Relaxed structures: SnSi4

In SnSi4, one Si atom in 24 (site 2 of 4) was replaced by P or Ga. All runs used one cell of 30 atoms, in which the atoms and the lattice relaxed.

SnSi4 (C2/m), relaxed in PBE (VASP):
{"group": "C2/m", "cell": {"a": 6.976, "b": 4.029, "c": 16.684, "beta": 97.99}, "sites": [["Si", "4i", 0.024, 0, 0.0717], ["Si", "4i", 0.0802, 0.5, 0.7415], ["Si", "4i", 0.1278, 0.5, 0.8838], ["Si", "4i", 0.174, 0, 0.522], ["Sn", "4i", 0.2266, 0, 0.6806]]}

P substituting for Si (site 2 of 4) in SnSi4 (C2/m), 1 in 24, relaxed in PBE (VASP):
30
Lattice="-6.0667 -3.5026 -0.0148 6.0511 -3.4756 0.0074 2.0524 1.185 16.4021" pbc="T T T"
Si -2.026 -3.493 1.134
Si 2.016 -3.485 1.184
Si 6.053 -3.472 1.192
Si -0.001 -4.65 1.858
Si 4.035 -4.636 1.865
Si 2.024 -1.154 1.867
Si -0.014 -4.639 4.212
Si -2.012 -1.177 4.212
Si 2.039 -1.146 4.22
Sn 2.01 -5.799 5.215
Sn 0.015 -2.315 5.22
Sn 4.047 -2.32 5.222
Si 2.016 -5.802 7.833
Si 0.009 -2.318 7.843
Si 4.046 -2.313 7.841
Si -2.017 -3.488 8.545
Si 2.028 -3.481 8.561
Si 6.063 -3.464 8.568
Sn -2.017 -3.488 11.17
Sn 2.039 -3.48 11.183
Sn 6.069 -3.454 11.191
Si 0.011 -4.623 12.18
Si -1.986 -1.164 12.18
Si 2.026 -1.154 12.186
Si 0.01 -4.648 14.524
Si 4.043 -4.627 14.531
Si 2.047 -1.141 14.528
Si 2.032 -5.789 15.233
P 0.038 -2.301 15.201
Si 4.065 -2.306 15.241

Ga substituting for Si (site 2 of 4) in SnSi4 (C2/m), 1 in 24, relaxed in PBE (VASP):
30
Lattice="-6.0266 -3.4795 0.0059 6.0356 -3.495 -0.0029 1.9967 1.1528 16.6076" pbc="T T T"
Si -2.009 -3.486 1.215
Si 2.011 -3.491 1.167
Si -0.003 -0.003 1.167
Si -0.002 -4.651 1.918
Si -2.014 -1.166 1.918
Si 2.012 -1.165 1.916
Si 0.015 -4.66 4.275
Si 4.023 -4.642 4.272
Si 2.002 -1.171 4.272
Sn -4.02 -2.329 5.334
Sn -0.013 -2.334 5.318
Sn 4.014 -2.327 5.328
Si -0.006 -2.33 7.937
Si -4.021 -2.325 7.959
Si 4.018 -2.33 7.953
Si -2.007 -3.485 8.68
Si 2.002 -3.49 8.669
Si -0.007 -0.011 8.669
Sn -1.998 -3.48 11.305
Sn 1.998 -3.485 11.295
Sn -0.004 -0.017 11.295
Si 0 -4.676 12.349
Si 4.001 -4.647 12.346
Si 2.022 -1.159 12.346
Si -0.002 -4.697 14.703
Si 3.982 -4.638 14.7
Si 2.039 -1.149 14.698
Si -4.027 -2.326 15.388
Ga -0.006 -2.33 15.39
Si 4.013 -2.335 15.383
